Relaxed structures: InGaN2

In InGaN2, every In atom was replaced by Al or Y. Each began in the structure of InGaN2, and the atoms and the lattice relaxed within its symmetry.

InGaN2 (P3m1), relaxed in r2SCAN (VASP):
{"group": "P3m1", "cell": {"a": 3.365, "c": 11.02}, "sites": [["Ga", "1a", 0, 0, 0.7615], ["Ga", "1c", "2/3", "1/3", 0.9913], ["In", "1a", 0, 0, 0.2398], ["In", "1c", "2/3", "1/3", 0.51], ["N", "1a", 0, 0, 0.435], ["N", "1a", 0, 0, 0.9382], ["N", "1c", "2/3", "1/3", 0.1662], ["N", "1c", "2/3", "1/3", 0.7079]]}

InGaN2 (P3m1), relaxed in LDA (GPAW):
{"group": "P3m1", "cell": {"a": 3.336, "c": 10.928}, "sites": [["Ga", "1a", 0, 0, 0.7595], ["Ga", "1c", "2/3", "1/3", 0.9919], ["In", "1a", 0, 0, 0.2412], ["In", "1c", "2/3", "1/3", 0.5088], ["N", "1a", 0, 0, 0.4353], ["N", "1a", 0, 0, 0.9385], ["N", "1c", "2/3", "1/3", 0.1695], ["N", "1c", "2/3", "1/3", 0.7052]]}

InGaN2 (P3m1), relaxed in SCAN (VASP):
{"group": "P3m1", "cell": {"a": 3.36, "c": 11.011}, "sites": [["Ga", "1a", 0, 0, 0.7613], ["Ga", "1c", "2/3", "1/3", 0.992], ["In", "1a", 0, 0, 0.2401], ["In", "1c", "2/3", "1/3", 0.5097], ["N", "1a", 0, 0, 0.4348], ["N", "1a", 0, 0, 0.9382], ["N", "1c", "2/3", "1/3", 0.1666], ["N", "1c", "2/3", "1/3", 0.7073]]}

InGaN2 (P3m1), relaxed in AM05 (SIESTA):
{"group": "P3m1", "cell": {"a": 3.371, "c": 11.058}, "sites": [["Ga", "1a", 0, 0, 0.7615], ["Ga", "1c", "2/3", "1/3", 0.9908], ["In", "1a", 0, 0, 0.2398], ["In", "1c", "2/3", "1/3", 0.5108], ["N", "1a", 0, 0, 0.4349], ["N", "1a", 0, 0, 0.9381], ["N", "1c", "2/3", "1/3", 0.1659], ["N", "1c", "2/3", "1/3", 0.7083]]}

AlGaN2 (P3m1), relaxed in LDA (GPAW):
{"group": "P3m1", "cell": {"a": 3.145, "c": 10.175}, "sites": [["Al", "1a", 0, 0, 0.2528], ["Al", "1c", "2/3", "1/3", 0.4946], ["Ga", "1a", 0, 0, 0.7456], ["Ga", "1c", "2/3", "1/3", 0.0035], ["N", "1a", 0, 0, 0.4381], ["N", "1a", 0, 0, 0.9384], ["N", "1c", "2/3", "1/3", 0.1973], ["N", "1c", "2/3", "1/3", 0.6796]]}

AlGaN2 (P3m1), relaxed in AM05 (SIESTA):
{"group": "P3m1", "cell": {"a": 3.154, "c": 10.221}, "sites": [["Al", "1a", 0, 0, 0.2519], ["Al", "1c", "2/3", "1/3", 0.4955], ["Ga", "1a", 0, 0, 0.7465], ["Ga", "1c", "2/3", "1/3", 0.0025], ["N", "1a", 0, 0, 0.4381], ["N", "1a", 0, 0, 0.9385], ["N", "1c", "2/3", "1/3", 0.1952], ["N", "1c", "2/3", "1/3", 0.6818]]}

YGaN2 (P3m1), relaxed in r2SCAN (VASP):
{"group": "P3m1", "cell": {"a": 3.491, "c": 11.197}, "sites": [["Ga", "1a", 0, 0, 0.7679], ["Ga", "1c", "2/3", "1/3", 0.9871], ["N", "1a", 0, 0, 0.4344], ["N", "1a", 0, 0, 0.9419], ["N", "1c", "2/3", "1/3", 0.159], ["N", "1c", "2/3", "1/3", 0.7187], ["Y", "1a", 0, 0, 0.2292], ["Y", "1c", "2/3", "1/3", 0.5117]]}

YGaN2 (P3m1), relaxed in PBEsol (VASP):
{"group": "P3m1", "cell": {"a": 3.472, "c": 11.144}, "sites": [["Ga", "1a", 0, 0, 0.7671], ["Ga", "1c", "2/3", "1/3", 0.9871], ["N", "1a", 0, 0, 0.4345], ["N", "1a", 0, 0, 0.9417], ["N", "1c", "2/3", "1/3", 0.1596], ["N", "1c", "2/3", "1/3", 0.7181], ["Y", "1a", 0, 0, 0.2301], ["Y", "1c", "2/3", "1/3", 0.5118]]}

YGaN2 (P3m1), relaxed in LDA (GPAW):
{"group": "P3m1", "cell": {"a": 3.449, "c": 11.074}, "sites": [["Ga", "1a", 0, 0, 0.7655], ["Ga", "1c", "2/3", "1/3", 0.9872], ["N", "1a", 0, 0, 0.4348], ["N", "1a", 0, 0, 0.9424], ["N", "1c", "2/3", "1/3", 0.1622], ["N", "1c", "2/3", "1/3", 0.7165], ["Y", "1a", 0, 0, 0.2308], ["Y", "1c", "2/3", "1/3", 0.5106]]}

YGaN2 (P3m1), relaxed in SCAN (VASP):
{"group": "P3m1", "cell": {"a": 3.486, "c": 11.186}, "sites": [["Ga", "1a", 0, 0, 0.7679], ["Ga", "1c", "2/3", "1/3", 0.9874], ["N", "1a", 0, 0, 0.4343], ["N", "1a", 0, 0, 0.9418], ["N", "1c", "2/3", "1/3", 0.159], ["N", "1c", "2/3", "1/3", 0.7187], ["Y", "1a", 0, 0, 0.2291], ["Y", "1c", "2/3", "1/3", 0.5118]]}

YGaN2 (P3m1), relaxed in AM05 (SIESTA):
{"group": "P3m1", "cell": {"a": 3.489, "c": 11.164}, "sites": [["Ga", "1a", 0, 0, 0.767], ["Ga", "1c", "2/3", "1/3", 0.9871], ["N", "1a", 0, 0, 0.4345], ["N", "1a", 0, 0, 0.9421], ["N", "1c", "2/3", "1/3", 0.1606], ["N", "1c", "2/3", "1/3", 0.7173], ["Y", "1a", 0, 0, 0.2302], ["Y", "1c", "2/3", "1/3", 0.5111]]}

YGaN2 (P3m1), held on the lattice of InGaN2, relaxed in r2SCAN (VASP):
{"group": "P3m1", "cell": {"a": 3.365, "c": 11.021}, "sites": [["Ga", "1a", 0, 0, 0.7673], ["Ga", "1c", "2/3", "1/3", 0.9852], ["N", "1a", 0, 0, 0.434], ["N", "1a", 0, 0, 0.9407], ["N", "1c", "2/3", "1/3", 0.1564], ["N", "1c", "2/3", "1/3", 0.7197], ["Y", "1a", 0, 0, 0.2316], ["Y", "1c", "2/3", "1/3", 0.5151]]}

YGaN2 (P3m1), held on the lattice of InGaN2, relaxed in PBEsol (VASP):
{"group": "P3m1", "cell": {"a": 3.354, "c": 11.001}, "sites": [["Ga", "1a", 0, 0, 0.7666], ["Ga", "1c", "2/3", "1/3", 0.9854], ["N", "1a", 0, 0, 0.4341], ["N", "1a", 0, 0, 0.9405], ["N", "1c", "2/3", "1/3", 0.1569], ["N", "1c", "2/3", "1/3", 0.7191], ["Y", "1a", 0, 0, 0.2323], ["Y", "1c", "2/3", "1/3", 0.5151]]}

YGaN2 (P3m1), held on the lattice of InGaN2, relaxed in LDA (GPAW):
{"group": "P3m1", "cell": {"a": 3.336, "c": 10.928}, "sites": [["Ga", "1a", 0, 0, 0.765], ["Ga", "1c", "2/3", "1/3", 0.9859], ["N", "1a", 0, 0, 0.4344], ["N", "1a", 0, 0, 0.9412], ["N", "1c", "2/3", "1/3", 0.1602], ["N", "1c", "2/3", "1/3", 0.7167], ["Y", "1a", 0, 0, 0.2331], ["Y", "1c", "2/3", "1/3", 0.5135]]}

YGaN2 (P3m1), held on the lattice of InGaN2, relaxed in AM05 (SIESTA):
{"group": "P3m1", "cell": {"a": 3.371, "c": 11.058}, "sites": [["Ga", "1a", 0, 0, 0.7668], ["Ga", "1c", "2/3", "1/3", 0.9856], ["N", "1a", 0, 0, 0.434], ["N", "1a", 0, 0, 0.9408], ["N", "1c", "2/3", "1/3", 0.1577], ["N", "1c", "2/3", "1/3", 0.7182], ["Y", "1a", 0, 0, 0.2324], ["Y", "1c", "2/3", "1/3", 0.5145]]}
